Relaxed structures: Y2Sc5N7

The amount of O in Y2Sc5N7 was varied, by putting it in place of one N atom (site 1 of 4) in cells of 42 and 14 atoms. In each cell the atoms and the lattice relaxed.

Y2Sc5N7 (R-3m), relaxed in r2SCAN (VASP):
{"group": "R-3m", "cell": {"a": 3.27, "c": 56.063}, "sites": [["N", "3b", 0, 0, 0.5], ["N", "6c", 0, 0, 0.069], ["N", "6c", 0, 0, 0.2127], ["N", "6c", 0, 0, 0.3563], ["Sc", "3a", 0, 0, 0], ["Sc", "6c", 0, 0, 0.1437], ["Sc", "6c", 0, 0, 0.2874], ["Y", "6c", 0, 0, 0.4282]]}

O substituting for N (site 1 of 4) in Y2Sc5N7 (R-3m), 4.76% O, relaxed in r2SCAN (VASP):
42
Lattice="-4.9017 -2.83 0.0031 -0.0015 -5.6574 0.0015 1.6252 0.9383 18.6724" pbc="T T T"
Sc -3.268 -5.658 0.01
Sc -1.634 -2.828 0.008
Sc 0 0 0.007
N -3.269 -3.773 1.282
N -0.002 -3.772 1.281
N -1.635 -0.944 1.28
Sc -1.637 -4.716 2.574
Sc -3.269 -1.887 2.574
Sc -0.002 -1.887 2.572
N -3.271 -5.659 3.869
N -1.636 -2.83 3.868
N -0.002 -0.001 3.866
Y -3.273 -3.774 5.303
Y -0.004 -3.775 5.302
Y -1.636 -0.945 5.302
N -1.64 -4.715 6.784
N -3.268 -1.887 6.784
N -0.003 -1.89 6.782
Sc -3.273 -5.661 8.026
Sc -1.639 -2.832 8.025
Sc -0.005 -0.003 8.047
N -3.274 -3.774 9.377
N -0.005 -3.776 9.375
N -1.636 -0.944 9.375
Sc -1.683 -4.693 10.597
Sc -3.23 -1.865 10.597
Sc -0.006 -1.938 10.596
N -3.274 -5.661 11.916
N -1.639 -2.833 11.914
O -0.006 -0.003 11.931
Y -3.262 -3.783 13.392
Y -0.007 -3.761 13.391
Y -1.652 -0.954 13.391
N -1.645 -4.718 14.781
N -3.274 -1.89 14.781
N -0.008 -1.892 14.779
Sc -3.275 -5.662 16.121
Sc -1.641 -2.832 16.119
Sc -0.006 -0.003 16.112
N -3.277 -3.778 17.369
N -0.01 -3.776 17.367
N -1.643 -0.949 17.368

O substituting for N (site 1 of 4) in Y2Sc5N7 (R-3m), 4.76% O, relaxed in PBEsol (VASP):
42
Lattice="-4.8606 -2.8062 0.0033 -0.0012 -5.6103 0.0017 1.6107 0.9299 18.5187" pbc="T T T"
Sc -3.24 -5.611 0.01
Sc -1.62 -2.804 0.008
Sc 0 0 0.007
N -3.241 -3.742 1.271
N -0.002 -3.74 1.27
N -1.621 -0.936 1.269
Sc -0.002 -1.871 2.549
Sc -1.623 -4.677 2.551
Sc -3.242 -1.872 2.551
N -3.243 -5.612 3.834
N -1.622 -2.807 3.832
N -0.002 -0.001 3.83
Y -3.246 -3.742 5.26
Y -0.004 -3.744 5.258
Y -1.623 -0.937 5.258
N -1.627 -4.675 6.73
N -3.241 -1.871 6.73
N -0.003 -1.875 6.728
Sc -3.246 -5.614 7.963
Sc -1.626 -2.808 7.962
Sc -0.005 -0.003 7.981
N -3.247 -3.743 9.298
N -0.005 -3.745 9.297
N -1.623 -0.937 9.296
Sc -1.666 -4.657 10.511
Sc -3.207 -1.851 10.51
Sc -0.007 -1.918 10.509
N -3.247 -5.614 11.816
N -1.626 -2.81 11.814
O -0.006 -0.004 11.828
Y -3.237 -3.75 13.281
Y -0.007 -3.732 13.28
Y -1.637 -0.945 13.281
N -1.632 -4.679 14.665
N -3.246 -1.874 14.666
N -0.008 -1.878 14.663
Sc -3.248 -5.615 15.99
Sc -1.628 -2.809 15.988
Sc -0.006 -0.004 15.981
N -3.25 -3.747 17.228
N -0.011 -3.745 17.227
N -1.63 -0.941 17.227

O substituting for N (site 1 of 4) in Y2Sc5N7 (R-3m), 14.3% O, relaxed in r2SCAN (VASP):
14
Lattice="1.6309 2.8249 0 -1.6309 2.8249 0 0 -1.8833 18.6579" pbc="T T T"
Sc 0 0 0.01
N 0 1.883 1.271
Sc 0 3.767 2.571
N 0 0 3.861
Y 0 1.883 5.294
N 0 3.766 6.795
Sc 0 0 8.007
N 0 1.883 9.414
Sc 0 3.767 10.544
O 0 0 11.905
Y 0 1.883 13.417
N 0 3.766 14.737
Sc 0 0 16.113
N 0 1.883 17.338

O substituting for N (site 1 of 4) in Y2Sc5N7 (R-3m), 14.3% O, relaxed in PBEsol (VASP):
14
Lattice="1.6174 2.8014 0 -1.6174 2.8014 0 0 -1.8676 18.5024" pbc="T T T"
Sc 0 0 0.009
N 0 1.868 1.26
Sc 0 3.735 2.547
N 0 0 3.825
Y 0 1.868 5.248
N 0 3.735 6.741
Sc 0 0 7.942
N 0 1.868 9.332
Sc 0 3.735 10.459
O 0 0 11.802
Y 0 1.868 13.304
N 0 3.735 14.622
Sc 0 0 15.98
N 0 1.868 17.196
